Relaxed structures from a DFT study of In on Sr's site in SrBi2Ta2O9 (Cmc21)

They can include metastable forms and reference structures, such as a clean host or a free molecule. Learned potentials proposed many of the starting structures, and made any amorphous part.

A periodic cell (Bi16InO72Sr7Ta16, charge +1), relaxed in r2SCAN:
112
Lattice="0 0 -11.1166 0 11.1055 -5.5583 12.5713 -2.7764 0" pbc="T T T"
O 10.294 8.435 -15.549
O 1.643 8.413 -15.424
O 6.315 8.417 -15.104
O 8.644 4.558 -14.14
O 0.003 6.691 -14.077
O 3.932 7.342 -14.137
Ta 10.486 4.185 -14.038
Ta 2.093 6.963 -14.037
Sr 0.002 9.711 -13.966
Bi 5.016 3.985 -13.53
Bi 7.535 6.765 -13.536
Bi 5.045 9.549 -13.542
O 10.448 2.618 -12.805
O 2.13 5.392 -12.806
O 10.499 8.235 -12.78
O 10.858 5.47 -12.616
O 1.716 8.245 -12.614
O 1.497 2.52 -12.472
O 6.306 2.704 -12.317
O 6.262 5.471 -12.319
O 6.304 8.244 -12.332
O 8.685 0.949 -11.371
O 3.884 3.716 -11.369
O 0.001 4.487 -11.337
O 8.617 6.574 -11.346
O 3.958 9.352 -11.348
O 0.001 9.931 -11.285
Ta 10.506 1.405 -11.241
Ta 2.065 4.182 -11.24
Ta 10.458 6.932 -11.228
Sr 0.001 6.985 -11.19
Ta 2.114 9.709 -11.228
In 0 1.499 -11.021
Bi 7.541 -1.207 -10.763
Bi 5.034 1.569 -10.764
Bi 7.524 4.352 -10.759
Bi 5.046 7.139 -10.756
O 2.277 0.108 -9.992
O 10.424 8.431 -10
O 11.006 0.003 -9.886
O 1.565 2.78 -9.885
O 10.443 2.813 -9.94
O 2.135 5.591 -9.943
O 10.841 5.601 -9.841
O 1.735 8.379 -9.84
O 6.286 2.893 -9.554
O 6.273 5.662 -9.554
O 6.278 0.105 -9.549
O 6.31 8.432 -9.546
O 0 1.068 -8.719
O 3.929 1.844 -8.554
O 0.003 6.71 -8.558
Ta 10.457 -1.378 -8.462
O 8.642 -0.93 -8.549
Ta 2.112 1.398 -8.463
O 8.638 4.552 -8.499
O 3.937 7.334 -8.503
Sr 0 4.204 -8.407
Ta 10.48 4.194 -8.415
Ta 2.095 6.972 -8.414
Sr 0.001 9.714 -8.43
Bi 7.534 1.235 -7.973
Bi 5.02 4.008 -7.968
Bi 7.537 6.773 -7.982
Bi 5.049 9.555 -7.977
O 10.342 8.134 -7.287
O 2.074 -0.097 -7.224
O 10.489 2.688 -7.182
O 2.09 5.462 -7.185
O 10.913 -0.077 -7.069
O 1.659 2.697 -7.069
O 10.951 5.505 -7.028
O 1.624 8.279 -7.026
O 6.279 -0.086 -6.77
O 6.272 2.682 -6.767
O 6.271 5.47 -6.768
O 6.318 8.252 -6.769
O 8.636 0.99 -5.781
O 3.931 3.755 -5.784
O 8.613 6.533 -5.754
O 3.964 9.323 -5.76
Ta 10.483 1.356 -5.663
Ta 2.087 4.134 -5.661
O 0.002 4.377 -5.731
Ta 10.423 6.968 -5.679
Ta 2.152 9.746 -5.68
O 0 10.426 -5.734
Sr 0 1.361 -5.62
Sr 0.002 6.878 -5.64
Bi 7.547 -1.185 -5.195
Bi 5.018 1.576 -5.187
Bi 7.527 4.327 -5.196
Bi 5.052 7.109 -5.201
O 2.148 0.105 -4.445
O 10.469 2.865 -4.429
O 2.109 5.643 -4.431
O 10.934 5.637 -4.307
O 10.871 0.067 -4.242
O 1.702 2.844 -4.239
O 6.274 0.099 -3.983
O 6.283 2.87 -3.989
O 6.269 5.64 -3.993
O -0.001 1.069 -3.063
Ta 10.498 -1.411 -2.869
O 8.674 -0.931 -2.943
Ta 2.071 1.365 -2.867
O 3.899 1.833 -2.938
Sr 0 4.162 -2.862
Bi 7.555 1.22 -2.416
O 2.223 -0.199 -1.733
O 11.074 -0.256 -1.356
O 6.279 -0.075 -1.212

A periodic cell (Bi16InO72Sr7Ta16, charge -1), relaxed in r2SCAN:
112
Lattice="0 0 -11.1166 0 11.1055 -5.5583 12.5713 -2.7764 0" pbc="T T T"
O 10.4 8.368 -15.49
O 1.719 8.376 -15.409
O 6.293 8.426 -15.124
O 8.616 4.55 -14.1
O 0.001 6.694 -14.099
O 3.959 7.322 -14.102
Ta 10.47 4.186 -14.013
Ta 2.104 6.964 -14.013
Sr 0.001 9.74 -14.009
Bi 5.025 3.978 -13.53
Bi 7.547 6.756 -13.533
Bi 5.024 9.534 -13.526
O 2.119 5.49 -12.751
O 10.454 2.714 -12.75
O 1.767 2.778 -12.676
O 10.445 8.245 -12.75
O 10.889 5.508 -12.634
O 1.686 8.284 -12.633
O 6.289 2.666 -12.34
O 6.277 5.445 -12.346
O 6.297 8.224 -12.34
O 8.605 1.024 -11.328
O 3.966 3.796 -11.329
O 0 4.418 -11.304
O 8.628 6.538 -11.342
O 3.945 9.315 -11.339
O 0.002 9.977 -11.309
In -0.001 1.382 -11.211
Ta 10.464 1.379 -11.232
Ta 2.106 4.156 -11.236
Sr 0.003 6.936 -11.217
Ta 10.475 6.942 -11.237
Ta 2.098 9.719 -11.237
Bi 7.551 4.337 -10.754
Bi 5.026 7.109 -10.755
Bi 7.542 -1.207 -10.746
Bi 5.02 1.57 -10.737
O 10.444 2.891 -10.003
O 2.129 5.67 -10.005
O 10.431 8.42 -9.987
O 2.18 0.043 -9.937
O 10.808 0.091 -9.816
O 1.762 2.872 -9.814
O 10.886 5.62 -9.845
O 1.69 8.399 -9.844
O 6.269 0.093 -9.559
O 6.298 2.872 -9.559
O 6.282 5.648 -9.565
O 6.297 8.422 -9.565
O 8.621 4.553 -8.566
O 3.956 7.324 -8.563
Ta 10.468 -1.374 -8.46
O 8.61 -1.014 -8.523
O 0.003 1.159 -8.451
Ta 2.101 1.402 -8.46
O 3.961 1.767 -8.529
Ta 10.475 4.18 -8.465
O 0.002 6.682 -8.543
Ta 2.1 6.956 -8.466
Sr 0 4.158 -8.437
Sr 0.002 9.739 -8.418
Bi 7.547 1.202 -7.964
Bi 5.024 3.98 -7.968
Bi 7.555 6.757 -7.973
Bi 5.02 9.527 -7.97
O 2.134 -0.085 -7.195
O 10.451 2.679 -7.218
O 2.123 5.453 -7.221
O 10.431 8.211 -7.23
O 10.859 -0.057 -7.06
O 1.716 2.719 -7.059
O 10.864 5.481 -7.074
O 1.709 8.255 -7.073
O 6.271 -0.1 -6.776
O 6.301 2.681 -6.779
O 6.28 5.452 -6.782
O 6.302 8.226 -6.779
O 8.614 1.018 -5.779
O 3.959 3.795 -5.778
O 0.001 4.418 -5.758
O 8.631 6.527 -5.793
O 3.943 9.303 -5.798
Sr 0.001 1.393 -5.664
Ta 10.469 1.382 -5.681
Ta 2.106 4.159 -5.681
Ta 10.478 6.939 -5.679
Ta 2.096 9.717 -5.681
O 0.002 9.845 -5.746
Sr 0.001 6.953 -5.649
Bi 7.549 -1.222 -5.188
Bi 5.03 1.557 -5.186
Bi 7.546 4.337 -5.196
Bi 5.024 7.119 -5.198
O 2.142 0.095 -4.431
O 10.449 2.862 -4.418
O 2.126 5.643 -4.422
O 10.862 0.056 -4.304
O 1.711 2.836 -4.301
O 10.857 5.597 -4.294
O 6.275 0.091 -4.003
O 6.301 2.865 -3.996
O 6.276 5.646 -4.005
O -0.001 1.157 -3.055
O 8.618 -1.022 -3.021
O 3.954 1.751 -3.017
Ta 10.478 -1.369 -2.891
Ta 2.094 1.407 -2.893
Sr -0.001 4.174 -2.871
Bi 7.542 1.205 -2.409
O 2.139 -0.119 -1.675
O 10.804 0.003 -1.56
O 6.274 -0.109 -1.22

A periodic cell (Bi16InO72Sr7Ta16, atomic moments summing to 0.8 μB), relaxed in r2SCAN:
112
Lattice="0 0 -11.1166 0 11.1055 -5.5583 12.5713 -2.7764 0" pbc="T T T"
O 10.372 8.403 -15.528
O 1.68 8.388 -15.425
O 6.306 8.424 -15.116
O 8.63 4.555 -14.122
O 0.002 6.692 -14.094
O 3.945 7.333 -14.123
Ta 10.477 4.183 -14.028
Ta 2.098 6.959 -14.029
Sr 0.001 9.72 -14.001
Bi 5.022 3.99 -13.531
Bi 7.541 6.761 -13.533
Bi 5.034 9.542 -13.534
O 10.452 2.667 -12.781
O 2.122 5.441 -12.784
O 10.463 8.24 -12.768
O 1.637 2.665 -12.584
O 10.872 5.49 -12.63
O 1.702 8.265 -12.629
O 6.296 2.686 -12.334
O 6.271 5.46 -12.332
O 6.3 8.234 -12.337
O 8.645 0.993 -11.351
O 3.926 3.765 -11.352
O 0.001 4.457 -11.316
O 8.624 6.556 -11.343
O 3.951 9.334 -11.343
O 0.002 9.955 -11.313
Ta 10.488 1.384 -11.246
Ta 2.084 4.162 -11.246
Ta 10.471 6.934 -11.236
Sr 0.001 6.956 -11.209
Ta 2.103 9.711 -11.236
In 0.001 1.409 -11.083
Bi 7.54 -1.207 -10.758
Bi 5.031 1.57 -10.756
Bi 7.543 4.348 -10.751
Bi 5.035 7.127 -10.753
O 2.203 0.076 -9.973
O 10.448 2.847 -9.966
O 2.127 5.626 -9.968
O 10.441 8.421 -9.992
O 10.915 0.029 -9.872
O 1.659 2.809 -9.87
O 10.87 5.607 -9.848
O 1.705 8.385 -9.847
O 6.274 0.101 -9.559
O 6.293 2.882 -9.558
O 6.279 5.657 -9.558
O 6.302 8.429 -9.554
O 0.002 1.116 -8.589
Ta 10.461 -1.378 -8.463
O 8.627 -0.971 -8.549
Ta 2.111 1.398 -8.464
O 3.945 1.804 -8.55
O 8.631 4.559 -8.542
O 0.001 6.695 -8.543
O 3.945 7.335 -8.538
Sr 0.001 4.177 -8.436
Ta 10.478 4.181 -8.448
Ta 2.098 6.958 -8.448
Sr 0.001 9.727 -8.424
Bi 7.536 1.221 -7.972
Bi 5.027 3.998 -7.972
Bi 7.548 6.771 -7.974
Bi 5.03 9.547 -7.974
O 2.111 -0.091 -7.213
O 10.461 2.686 -7.199
O 2.112 5.459 -7.202
O 10.39 8.186 -7.25
O 10.885 -0.067 -7.074
O 1.687 2.708 -7.074
O 10.909 5.496 -7.055
O 1.665 8.27 -7.054
O 6.274 -0.092 -6.777
O 6.288 2.686 -6.773
O 6.276 5.464 -6.777
O 6.307 8.243 -6.777
O 8.626 0.998 -5.783
O 3.944 3.771 -5.783
O 0 4.398 -5.755
O 8.619 6.537 -5.773
O 3.956 9.317 -5.777
Ta 10.475 1.368 -5.676
Ta 2.097 4.145 -5.676
Sr 0.001 6.91 -5.652
Ta 10.451 6.947 -5.686
Ta 2.123 9.724 -5.687
O 0.002 10.108 -5.734
Sr 0 1.375 -5.648
Bi 7.549 -1.201 -5.188
Bi 5.019 1.568 -5.186
Bi 7.536 4.335 -5.198
Bi 5.039 7.116 -5.199
O 2.132 0.095 -4.437
O 10.456 2.859 -4.427
O 2.118 5.639 -4.43
O 10.873 0.056 -4.281
O 1.7 2.835 -4.279
O 10.894 5.609 -4.309
O 6.274 0.098 -3.994
O 6.292 2.87 -3.996
O 6.271 5.644 -3.999
O 8.647 -0.977 -2.994
O 0 1.114 -3.041
O 3.925 1.795 -2.99
Ta 10.489 -1.388 -2.884
Ta 2.082 1.388 -2.884
Sr 0.001 4.166 -2.868
Bi 7.548 1.219 -2.415
O 2.181 -0.147 -1.695
O 10.934 -0.109 -1.469
O 6.276 -0.087 -1.218

A periodic cell (Bi36InO162Sr17Ta36, charge +1), relaxed in r2SCAN:
252
Lattice="12.5713 8.3291 0 12.5713 -8.3291 0 0 0 -16.6749" pbc="T T T"
In 12.571 -6.841 -16.576
Bi 7.529 -1.212 -16.305
Bi 17.613 -1.212 -16.305
Bi 5.024 1.554 -16.321
Bi 20.117 1.553 -16.321
Bi 7.525 4.324 -16.314
Bi 17.616 4.324 -16.314
O 10.44 -2.761 -15.513
O 14.703 -2.76 -15.513
O 2.279 0.101 -15.545
O 22.863 0.1 -15.544
O 10.473 2.851 -15.526
O 14.668 2.852 -15.526
O 11.014 -5.557 -15.443
O 14.128 -5.556 -15.443
O 10.851 0.033 -15.402
O 14.291 0.033 -15.401
O 10.942 5.646 -15.434
O 14.2 5.647 -15.434
O 6.301 -2.689 -15.109
O 18.84 -2.689 -15.109
O 6.262 0.084 -15.098
O 18.88 0.084 -15.097
O 6.285 2.871 -15.116
O 18.856 2.87 -15.116
O 12.571 -7.27 -14.271
O 8.646 4.577 -14.155
O 16.496 4.577 -14.155
O 12.571 -1.633 -14.108
O 8.619 -1.025 -14.102
O 16.523 -1.025 -14.102
O 3.925 1.847 -14.115
O 21.217 1.847 -14.115
O 12.571 3.923 -14.094
Sr 12.571 -4.132 -13.965
Ta 10.464 -1.376 -14
Ta 14.678 -1.376 -13.999
Ta 2.111 1.394 -14.018
Sr 12.571 1.392 -13.993
Ta 23.03 1.394 -14.018
Ta 10.485 4.189 -14.027
Ta 14.657 4.19 -14.027
Sr 12.571 6.941 -13.977
Bi 7.538 -4.324 -13.527
Bi 17.603 -4.324 -13.527
Bi 5.03 -1.562 -13.533
Bi 20.111 -1.562 -13.533
Bi 7.532 1.216 -13.523
Bi 17.609 1.215 -13.522
O 2.078 -0.071 -12.758
O 23.063 -0.07 -12.757
O 10.47 -2.866 -12.745
O 14.672 -2.867 -12.746
O 10.457 2.715 -12.748
O 14.685 2.714 -12.749
O 10.921 -5.621 -12.641
O 14.221 -5.622 -12.64
O 10.871 -0.061 -12.624
O 14.272 -0.062 -12.623
O 10.876 5.503 -12.63
O 14.265 5.503 -12.63
O 6.291 -2.862 -12.323
O 18.851 -2.862 -12.322
O 6.266 -0.086 -12.324
O 18.876 -0.086 -12.324
O 6.302 2.692 -12.332
O 18.839 2.692 -12.332
O 8.638 -4.57 -11.351
O 16.504 -4.57 -11.351
O 12.571 -3.921 -11.294
O 3.941 -1.764 -11.34
O 21.2 -1.764 -11.34
O 8.625 1.01 -11.342
O 16.518 1.01 -11.342
O 12.571 1.628 -11.318
O 12.571 7.178 -11.294
Sr 12.571 -6.962 -11.179
Ta 10.479 -4.183 -11.229
Ta 14.663 -4.182 -11.229
Sr 12.571 -1.394 -11.196
Ta 10.47 1.384 -11.233
Ta 14.672 1.384 -11.232
Sr 12.571 4.154 -11.208
Ta 10.474 6.924 -11.228
Ta 14.668 6.925 -11.228
Bi 7.536 -1.209 -10.743
Bi 17.606 -1.209 -10.743
Bi 5.034 1.566 -10.747
Bi 20.108 1.566 -10.747
Bi 7.539 4.341 -10.742
Bi 17.602 4.341 -10.742
O 10.453 -2.704 -9.964
O 14.689 -2.704 -9.965
O 2.117 0.086 -9.975
O 23.025 0.086 -9.974
O 10.458 2.854 -9.96
O 14.684 2.855 -9.96
O 10.877 -5.504 -9.839
O 14.265 -5.503 -9.838
O 10.867 0.056 -9.843
O 14.275 0.057 -9.843
O 10.867 5.608 -9.841
O 14.275 5.608 -9.84
O 6.299 -2.683 -9.546
O 18.843 -2.683 -9.546
O 6.272 0.096 -9.543
O 18.87 0.096 -9.543
O 6.3 2.872 -9.546
O 18.841 2.872 -9.546
O 21.194 1.774 -8.55
O 12.571 -7.188 -8.525
Ta 10.467 -6.935 -8.45
O 12.571 -1.627 -8.527
O 8.621 -1.006 -8.546
O 16.521 -1.006 -8.545
Ta 2.103 1.395 -8.45
O 3.948 1.773 -8.55
O 12.571 3.918 -8.529
O 8.627 4.549 -8.544
O 16.515 4.549 -8.544
Sr 12.571 -4.156 -8.42
Ta 10.469 -1.376 -8.446
Ta 14.673 -1.376 -8.446
Sr 12.571 1.391 -8.423
Ta 10.474 4.175 -8.444
Ta 14.668 4.175 -8.444
Sr 12.571 6.946 -8.424
Bi 7.542 -4.34 -7.965
Bi 17.599 -4.34 -7.965
Bi 5.025 -1.57 -7.964
Bi 20.116 -1.57 -7.964
Bi 7.536 1.208 -7.96
Bi 17.606 1.207 -7.96
O 10.46 -2.867 -7.188
O 14.682 -2.868 -7.189
O 2.117 -0.103 -7.204
O 23.025 -0.102 -7.203
O 10.459 2.694 -7.172
O 14.683 2.693 -7.173
O 10.868 -0.058 -7.052
O 14.275 -0.058 -7.051
O 10.882 5.492 -7.056
O 14.26 5.491 -7.055
O 10.868 -5.624 -7.046
O 14.274 -5.625 -7.046
O 6.292 -2.88 -6.766
O 18.849 -2.88 -6.766
O 6.261 -0.092 -6.761
O 18.881 -0.093 -6.761
O 6.289 2.677 -6.761
O 18.852 2.677 -6.761
O 8.624 -4.559 -5.765
O 16.518 -4.559 -5.766
O 3.946 -1.797 -5.779
O 21.196 -1.797 -5.779
O 8.623 1.001 -5.757
O 16.519 1.002 -5.757
Sr 12.571 -6.951 -5.652
Ta 10.473 -4.188 -5.666
Ta 14.668 -4.187 -5.666
O 12.571 -3.937 -5.745
Sr 12.571 -1.404 -5.653
Ta 10.469 1.381 -5.66
Ta 14.673 1.381 -5.659
O 12.571 1.624 -5.725
Ta 10.469 6.93 -5.672
Ta 14.673 6.93 -5.671
O 12.571 7.187 -5.731
Sr 12.571 4.154 -5.64
Bi 7.531 -1.209 -5.186
Bi 17.61 -1.209 -5.186
Bi 5.02 1.575 -5.185
Bi 20.122 1.575 -5.185
Bi 7.543 4.34 -5.186
Bi 17.598 4.34 -5.186
O 10.46 -2.68 -4.43
O 14.682 -2.68 -4.431
O 2.158 0.109 -4.444
O 22.983 0.108 -4.442
O 10.45 2.861 -4.386
O 14.692 2.862 -4.387
O 10.869 0.046 -4.266
O 14.273 0.046 -4.265
O 10.869 5.617 -4.268
O 14.274 5.617 -4.268
O 10.871 -5.47 -4.233
O 14.271 -5.469 -4.232
O 6.291 -2.683 -3.996
O 18.851 -2.683 -3.996
O 6.263 0.094 -3.98
O 18.879 0.094 -3.98
O 6.29 2.868 -3.982
O 18.851 2.868 -3.982
O 12.571 -7.259 -3.082
O 8.619 -1.024 -2.986
O 16.523 -1.025 -2.986
O 12.571 3.913 -2.98
O 8.641 4.567 -2.95
O 16.501 4.566 -2.95
Sr 12.571 -4.167 -2.869
O 12.571 -1.646 -2.941
Ta 10.466 -1.389 -2.906
Ta 14.676 -1.389 -2.906
Ta 2.069 1.362 -2.882
Sr 12.571 1.385 -2.863
Ta 23.073 1.362 -2.882
O 3.894 1.843 -2.94
O 21.247 1.844 -2.941
Ta 10.487 4.191 -2.873
Ta 14.655 4.191 -2.873
Sr 12.571 6.944 -2.866
Bi 7.561 -4.342 -2.42
Bi 17.58 -4.342 -2.419
Bi 5.039 -1.569 -2.416
Bi 20.103 -1.569 -2.416
Bi 7.531 1.218 -2.407
Bi 17.611 1.218 -2.407
O 10.442 -2.97 -1.692
O 14.701 -2.971 -1.692
O 2.223 -0.189 -1.729
O 22.918 -0.188 -1.728
O 10.476 2.69 -1.618
O 14.666 2.689 -1.619
O 10.844 -0.096 -1.486
O 14.298 -0.097 -1.485
O 10.955 5.509 -1.469
O 14.187 5.508 -1.468
O 11.085 -5.819 -1.357
O 14.057 -5.82 -1.356
O 6.314 -2.863 -1.201
O 18.827 -2.863 -1.201
O 6.265 -0.084 -1.205
O 18.877 -0.084 -1.204
O 6.284 2.685 -1.217
O 18.858 2.685 -1.217
O 8.69 -4.636 -0.258
O 16.451 -4.637 -0.259
O 12.571 -3.849 -0.221
O 3.96 -1.79 -0.203
O 21.182 -1.791 -0.203
O 8.609 1.021 -0.21
O 16.533 1.022 -0.21
O 12.571 1.578 -0.189
O 12.57 7.663 -0.179
Ta 10.51 -4.177 -0.131
Ta 14.632 -4.177 -0.131
Ta 2.15 -1.365 -0.126
Sr 12.571 -1.358 -0.082
Ta 22.992 -1.365 -0.126
Ta 10.456 1.367 -0.115
Ta 14.686 1.367 -0.115
Sr 12.571 4.097 -0.088

A periodic cell (Bi36InO162Sr17Ta36, charge -1), relaxed in r2SCAN:
252
Lattice="12.5713 8.3291 0 12.5713 -8.3291 0 0 0 -16.6749" pbc="T T T"
Bi 7.541 -1.212 -16.302
Bi 17.6 -1.212 -16.301
Bi 5.024 1.571 -16.285
Bi 20.116 1.571 -16.286
Bi 7.543 4.347 -16.3
Bi 17.598 4.348 -16.3
O 10.45 -2.671 -15.53
O 14.692 -2.67 -15.532
O 2.18 0.032 -15.467
O 22.965 0.031 -15.465
O 10.449 2.856 -15.518
O 14.693 2.857 -15.519
O 10.8 -5.457 -15.353
O 14.344 -5.455 -15.352
O 10.881 0.063 -15.396
O 14.261 0.064 -15.396
O 10.853 5.594 -15.397
O 14.29 5.595 -15.396
O 6.296 -2.679 -15.106
O 18.845 -2.679 -15.106
O 6.27 0.095 -15.105
O 18.871 0.095 -15.105
O 6.299 2.869 -15.097
O 18.843 2.869 -15.098
O 12.571 -1.64 -14.08
O 8.623 -0.993 -14.108
O 16.519 -0.993 -14.108
O 3.962 1.765 -14.071
O 21.18 1.765 -14.071
O 12.571 3.924 -14.08
O 8.614 4.545 -14.096
O 16.528 4.545 -14.095
O 12.572 -7.169 -13.995
Ta 10.466 -6.927 -14.007
Ta 14.675 -6.927 -14.006
Sr 12.571 -4.171 -13.99
Ta 10.472 -1.374 -14.016
Ta 14.67 -1.374 -14.015
Sr 12.571 1.406 -13.987
Ta 10.466 4.184 -14.011
Ta 14.676 4.184 -14.011
Sr 12.571 6.96 -14
Bi 7.545 -4.345 -13.518
Bi 17.596 -4.346 -13.518
Bi 5.027 -1.563 -13.519
Bi 20.114 -1.563 -13.519
Bi 7.54 1.214 -13.521
Bi 17.601 1.214 -13.521
O 10.451 -2.856 -12.744
O 14.691 -2.858 -12.745
O 2.127 -0.073 -12.72
O 23.017 -0.072 -12.719
O 10.456 2.696 -12.741
O 14.686 2.695 -12.742
O 10.856 -5.608 -12.601
O 14.287 -5.609 -12.6
O 10.879 -0.053 -12.619
O 14.263 -0.054 -12.619
O 10.874 5.503 -12.621
O 14.268 5.502 -12.62
O 6.302 -2.866 -12.325
O 18.84 -2.866 -12.325
O 6.271 -0.091 -12.326
O 18.871 -0.091 -12.326
O 6.302 2.687 -12.321
O 18.839 2.688 -12.321
O 8.616 -4.541 -11.319
O 16.527 -4.541 -11.318
O 12.571 -3.92 -11.306
O 3.949 -1.779 -11.325
O 21.193 -1.779 -11.325
O 8.623 1.001 -11.331
O 16.519 1.001 -11.331
O 12.571 1.637 -11.302
O 12.571 7.185 -11.303
Sr 12.571 -6.947 -11.214
Ta 10.468 -4.176 -11.232
Ta 14.675 -4.176 -11.232
Sr 12.571 -1.398 -11.211
Ta 10.472 1.378 -11.233
Ta 14.67 1.378 -11.233
Sr 12.571 4.158 -11.211
Ta 10.471 6.933 -11.231
Ta 14.671 6.933 -11.231
Bi 7.54 -1.211 -10.743
Bi 17.602 -1.211 -10.743
Bi 5.029 1.568 -10.743
Bi 20.112 1.568 -10.743
Bi 7.54 4.343 -10.744
Bi 17.602 4.343 -10.744
O 10.458 -2.693 -9.962
O 14.684 -2.692 -9.963
O 2.115 0.077 -9.955
O 23.027 0.076 -9.953
O 10.454 2.856 -9.963
O 14.687 2.857 -9.964
O 10.874 -5.495 -9.837
O 14.268 -5.494 -9.836
O 10.878 0.055 -9.841
O 14.265 0.056 -9.841
O 10.878 5.605 -9.84
O 14.264 5.605 -9.839
O 6.3 -2.682 -9.547
O 18.842 -2.682 -9.548
O 6.271 0.095 -9.549
O 18.871 0.095 -9.549
O 6.301 2.87 -9.546
O 18.841 2.87 -9.546
O 8.623 -1 -8.553
O 16.519 -1 -8.553
O 3.948 1.774 -8.551
O 21.194 1.775 -8.552
O 8.622 4.552 -8.552
O 16.52 4.552 -8.551
O 12.571 -7.183 -8.523
Ta 10.471 -6.924 -8.451
Ta 14.671 -6.924 -8.451
O 12.571 -1.632 -8.525
Ta 10.472 -1.373 -8.452
Ta 14.67 -1.373 -8.452
O 12.571 3.917 -8.525
Ta 10.472 4.182 -8.451
Ta 14.67 4.182 -8.451
Sr 12.571 -4.151 -8.429
Sr 12.571 1.401 -8.431
Sr 12.571 6.954 -8.428
Bi 7.542 -4.34 -7.962
Bi 17.6 -4.341 -7.962
Bi 5.029 -1.565 -7.961
Bi 20.113 -1.565 -7.961
Bi 7.538 1.215 -7.961
Bi 17.604 1.215 -7.961
O 10.455 -2.853 -7.183
O 14.687 -2.854 -7.184
O 2.116 -0.081 -7.186
O 23.026 -0.08 -7.185
O 10.453 2.695 -7.187
O 14.688 2.694 -7.188
O 10.874 -5.602 -7.064
O 14.268 -5.603 -7.064
O 10.878 -0.053 -7.062
O 14.264 -0.054 -7.062
O 10.876 5.498 -7.061
O 14.266 5.497 -7.061
O 6.302 -2.868 -6.77
O 18.84 -2.868 -6.77
O 6.272 -0.096 -6.77
O 18.87 -0.096 -6.77
O 6.299 2.685 -6.769
O 18.843 2.685 -6.769
O 8.621 -4.546 -5.777
O 16.521 -4.546 -5.777
O 3.947 -1.78 -5.778
O 21.195 -1.78 -5.778
O 8.623 1.003 -5.774
O 16.519 1.003 -5.774
O 12.571 1.639 -5.751
Sr 12.571 -6.947 -5.653
Ta 10.47 -4.176 -5.668
Ta 14.672 -4.176 -5.668
O 12.571 -3.916 -5.745
Ta 2.1 -1.393 -5.668
Ta 10.472 1.379 -5.673
Ta 14.67 1.379 -5.673
Ta 10.471 6.936 -5.668
O 12.571 7.187 -5.747
Sr 12.571 -1.396 -5.648
Sr 12.571 4.16 -5.648
Bi 7.54 -1.211 -5.183
Bi 17.602 -1.211 -5.183
Bi 5.019 1.563 -5.176
Bi 20.124 1.563 -5.176
Bi 7.535 4.337 -5.182
Bi 17.607 4.337 -5.182
O 10.452 -2.696 -4.399
O 14.69 -2.695 -4.4
O 2.129 0.086 -4.416
O 23.013 0.085 -4.415
O 10.456 2.859 -4.409
O 14.686 2.859 -4.41
O 10.866 -5.501 -4.296
O 14.276 -5.5 -4.295
O 10.88 0.058 -4.284
O 14.262 0.059 -4.284
O 10.877 5.612 -4.279
O 14.265 5.613 -4.279
O 6.304 -2.684 -3.99
O 18.838 -2.684 -3.99
O 6.268 0.093 -3.991
O 18.874 0.093 -3.99
O 6.295 2.867 -3.986
O 18.848 2.867 -3.986
O 12.571 -7.173 -3.04
O 12.571 -1.637 -2.969
O 8.624 -0.992 -2.996
O 16.519 -0.993 -2.996
O 3.947 1.758 -3.019
O 21.195 1.759 -3.02
O 12.571 3.921 -2.968
O 8.617 4.546 -3.003
O 16.525 4.545 -3.002
Ta 10.48 -6.926 -2.882
Ta 14.662 -6.926 -2.882
Sr 12.571 -4.163 -2.86
Ta 10.472 -1.371 -2.888
Ta 14.67 -1.371 -2.888
Sr 12.571 1.405 -2.873
Ta 10.47 4.183 -2.892
Ta 14.673 4.183 -2.892
Sr 12.571 6.96 -2.852
Bi 7.553 -4.347 -2.395
Bi 17.589 -4.347 -2.395
Bi 5.02 -1.572 -2.401
Bi 20.121 -1.572 -2.401
Bi 7.532 1.209 -2.403
Bi 17.609 1.209 -2.403
O 2.15 -0.111 -1.651
O 10.792 -5.542 -1.555
O 14.35 -5.543 -1.555
O 10.45 -2.823 -1.606
O 14.692 -2.824 -1.607
O 22.992 -0.11 -1.65
O 10.449 2.695 -1.629
O 14.692 2.694 -1.631
O 10.883 -0.042 -1.506
O 14.259 -0.043 -1.506
O 10.857 5.487 -1.505
O 14.286 5.486 -1.504
O 6.301 -2.875 -1.212
O 18.841 -2.875 -1.211
O 6.264 -0.098 -1.206
O 18.878 -0.098 -1.207
O 6.289 2.676 -1.206
O 18.852 2.676 -1.206
O 8.606 -4.526 -0.2
O 16.536 -4.526 -0.2
O 12.571 -3.912 -0.177
O 3.943 -1.805 -0.225
O 21.199 -1.804 -0.224
O 8.624 0.999 -0.214
O 16.517 0.999 -0.214
O 12.571 1.646 -0.186
O 12.572 7.061 -0.176
In 12.571 -6.951 -0.083
Ta 10.465 -4.178 -0.107
Ta 14.676 -4.178 -0.107
Ta 2.096 -1.389 -0.111
Sr 12.571 -1.397 -0.092
Ta 10.473 1.381 -0.116
Ta 14.669 1.381 -0.116
Sr 12.571 4.178 -0.088
Ta 10.475 6.94 -0.111
